Relaxed structures: MgCd3Hg2Te6

In MgCd3Hg2Te6, one Hg atom in 4 (site 1 of 2) was replaced by Zn, Ga or In. All runs used one cell of 24 atoms, in which the atoms and the lattice relaxed.

Zn substituting for Hg (site 1 of 2) in MgCd3Hg2Te6 (P1), 1 in 4, relaxed in r2SCAN:
24
Lattice="2.6571 -4.6071 -7.5158 -2.6569 -4.6064 7.5154 -11.9479 2.3036 0.0032" pbc="T T T"
Te 0.898 -4.599 -5.319
Te -3.558 -4.608 -4.074
Te -7.976 -4.614 -2.789
Te -7.904 0.007 -2.777
Hg -3.12 -2.293 -2.493
Te -0.446 -6.913 -1.561
Te -0.432 -2.299 -1.567
Mg -7.489 -6.896 -1.25
Mg -7.516 -2.318 -1.252
Te -4.87 -6.798 -0.239
Te -4.881 -2.415 -0.244
Cd -11.933 -6.909 0.007
Cd -0.043 -4.606 0.014
Te -9.254 -6.908 0.914
Te -9.296 -2.306 0.91
Hg -4.433 -0.002 1.228
Zn -4.417 -4.607 1.255
Te -1.905 -4.613 2.152
Cd -8.811 -4.602 2.499
Cd -8.88 -0.005 2.503
Te -6.103 -4.605 3.352
Cd -1.354 -2.326 3.737
Cd -13.247 -4.583 3.758
Hg -5.782 -2.315 5.023

Zn substituting for Hg (site 1 of 2) in MgCd3Hg2Te6 (P1), 1 in 4, relaxed in PBEsol:
24
Lattice="2.6317 -4.5657 -7.4479 -2.631 -4.5643 7.4473 -11.8413 2.2835 0.0001" pbc="T T T"
Cd -9.198 -2.282 -7.442
Te 0.885 -4.558 -5.271
Te -3.531 -4.565 -4.039
Te -7.912 -4.571 -2.78
Hg -3.087 -2.273 -2.474
Te -0.428 -2.279 -1.552
Te -0.441 -6.85 -1.547
Mg -7.418 -6.834 -1.242
Mg -7.445 -2.295 -1.243
Te -4.812 -6.738 -0.233
Te -4.823 -2.39 -0.239
Cd -0.044 -4.565 0.016
Te -9.179 -6.844 0.91
Te -9.221 -2.284 0.906
Zn -4.376 -4.564 1.248
Hg -4.395 -0.002 1.221
Te -1.885 -4.572 2.136
Cd -8.728 -4.56 2.47
Cd -8.801 -0.004 2.477
Te -6.051 -4.562 3.325
Cd -13.131 -4.543 3.719
Cd -1.343 -2.304 3.701
Te -10.472 -4.557 4.675
Hg -5.725 -2.291 4.974

Ga substituting for Hg (site 1 of 2) in MgCd3Hg2Te6 (P1), 1 in 4, relaxed in r2SCAN:
24
Lattice="2.674 -4.6476 -7.5575 -2.6747 -4.667 7.5692 -11.9487 2.3278 0.0274" pbc="T T T"
Cd -9.258 -2.32 -7.523
Te 0.919 -4.649 -5.339
Te -3.542 -4.643 -4.08
Cd -10.58 0.004 -3.739
Te -7.957 -4.667 -2.776
Te -7.883 0.011 -2.769
Hg -3.109 -2.323 -2.503
Te -0.419 -2.323 -1.559
Te -0.435 -6.995 -1.549
Mg -7.542 -2.34 -1.25
Mg -7.502 -6.97 -1.233
Te -4.89 -2.398 -0.253
Te -4.858 -6.914 -0.234
Cd -0.035 -4.658 0.001
Te -9.247 -6.989 0.959
Te -9.291 -2.333 0.951
Ga -4.473 -4.65 1.248
Hg -4.445 -0.004 1.254
Te -1.889 -4.677 2.189
Cd -8.834 -4.655 2.527
Cd -8.884 -0.006 2.535
Te -6.125 -4.666 3.426
Cd -1.364 -2.34 3.775
Hg -5.791 -2.318 5.038

Ga substituting for Hg (site 1 of 2) in MgCd3Hg2Te6 (P1), 1 in 4, relaxed in PBEsol:
24
Lattice="2.6451 -4.6007 -7.483 -2.6459 -4.6243 7.4973 -11.8533 2.3053 0.0146" pbc="T T T"
Te 0.903 -4.603 -5.288
Te -3.526 -4.598 -4.043
Cd -10.501 0.004 -3.717
Te -7.904 -4.622 -2.771
Hg -3.083 -6.896 -2.494
Hg -3.071 -2.304 -2.483
Te -0.432 -6.925 -1.535
Te -0.416 -2.302 -1.544
Mg -7.441 -6.904 -1.229
Mg -7.482 -2.314 -1.249
Te -4.841 -2.366 -0.259
Te -4.809 -6.859 -0.234
Cd -11.839 -6.917 0.032
Cd -0.035 -4.613 0.005
Te -9.185 -6.922 0.949
Te -9.226 -2.311 0.94
Ga -4.433 -4.603 1.242
Hg -4.403 -0.006 1.254
Te -1.862 -4.635 2.175
Cd -8.76 -4.611 2.49
Cd -8.813 -0.006 2.498
Te -6.087 -4.623 3.404
Cd -1.349 -2.319 3.736
Te -10.479 -4.613 4.726

In substituting for Hg (site 1 of 2) in MgCd3Hg2Te6 (P1), 1 in 4, relaxed in r2SCAN:
24
Lattice="2.6974 -4.6634 -7.6177 -2.6993 -4.6581 7.6139 -12.0559 2.3279 0.0315" pbc="T T T"
Hg -1.774 -4.681 -6.29
Te 0.935 -4.659 -5.396
Te -3.59 -4.653 -4.121
Cd -10.701 -4.65 -3.767
Cd -10.685 -0.02 -3.76
Te -8.013 -4.669 -2.804
Te -7.997 0.003 -2.8
Hg -3.116 -6.956 -2.543
Hg -3.098 -2.371 -2.516
Te -0.43 -6.992 -1.584
Te -0.414 -2.325 -1.576
Mg -7.626 -2.335 -1.275
Te -4.941 -7.018 -0.325
Te -4.962 -2.302 -0.34
Cd -12.037 -6.989 0.028
Cd -12.038 -2.335 0.014
Te -9.342 -6.99 0.947
Te -9.351 -2.335 0.951
In -4.528 -4.653 1.266
Te -1.782 -4.663 2.22
Cd -8.961 -4.664 2.547
Cd -8.969 -0.002 2.549
Te -6.284 -4.666 3.541
Mg -10.302 -2.329 6.351

In substituting for Hg (site 1 of 2) in MgCd3Hg2Te6 (P1), 1 in 4, relaxed in PBEsol:
24
Lattice="2.6775 -4.5939 -7.5358 -2.6809 -4.6186 7.5497 -11.9724 2.2987 0.0259" pbc="T T T"
Hg -1.768 -4.603 -6.224
Te 0.919 -4.599 -5.341
Te -3.575 -4.596 -4.075
Cd -10.633 -4.589 -3.73
Cd -10.611 -0.017 -3.725
Te -7.971 -4.612 -2.792
Te -7.948 0.004 -2.789
Hg -3.074 -6.86 -2.503
Hg -3.055 -2.337 -2.484
Te -0.423 -6.917 -1.559
Te -0.404 -2.299 -1.559
Mg -7.576 -2.309 -1.256
Te -4.889 -6.923 -0.314
Te -4.913 -2.287 -0.338
Cd -11.955 -6.912 0.048
Cd -11.956 -2.31 0.016
Te -9.288 -6.915 0.957
Te -9.3 -2.313 0.952
In -4.498 -4.59 1.294
Te -1.768 -4.621 2.204
Cd -8.904 -4.61 2.529
Cd -8.907 -0.007 2.523
Te -6.261 -4.621 3.534
Mg -10.229 -2.308 6.296
